Relaxed structures: ZrTi2N3

One point defect at a time was put into ZrTi2N3: N vacancy (next to 6 Ti); Ti vacancy; Zr vacancy. The perfect cell has 24 atoms. Its lattice was held, and the atoms relaxed.

A neutral N vacancy (next to 6 Ti) in ZrTi2N3 (P-3m1), 24-atom cell, relaxed in PBEsol (Quantum ESPRESSO):
{"group": "P-3m1", "cell": {"a": 6.122, "c": 7.487}, "sites": [["N", "2d", "1/3", "2/3", 0.3152], ["N", "3e", 0, 0.5, 0], ["N", "6i", 0.1653, 0.3305, 0.6851], ["Ti", "2d", "1/3", "2/3", 0.8424], ["Ti", "6i", 0.1727, 0.3454, 0.1634], ["Zr", "1b", 0, 0, 0.5], ["Zr", "3f", 0, 0.5, 0.5]]}

A neutral Ti vacancy in ZrTi2N3 (P-3m1), 24-atom cell, relaxed in PBEsol (Quantum ESPRESSO):
{"group": "P3m1", "cell": {"a": 6.122, "c": 7.487}, "sites": [["N", "1a", 0, 0, 0.3177], ["N", "1b", "1/3", "2/3", 0.6844], ["N", "1c", "2/3", "1/3", 0.0001], ["N", "3d", 0.0024, 0.5012, 0.3185], ["N", "3d", 0.1727, 0.3454, 0.005], ["N", "3d", 0.3481, 0.174, 0.6761], ["Ti", "1b", "1/3", "2/3", 0.1701], ["Ti", "3d", 0.3224, 0.1612, 0.1496], ["Ti", "3d", 0.5005, 0.0009, 0.8411], ["Zr", "1c", "2/3", "1/3", 0.4882], ["Zr", "3d", 0.1645, 0.329, 0.509]]}
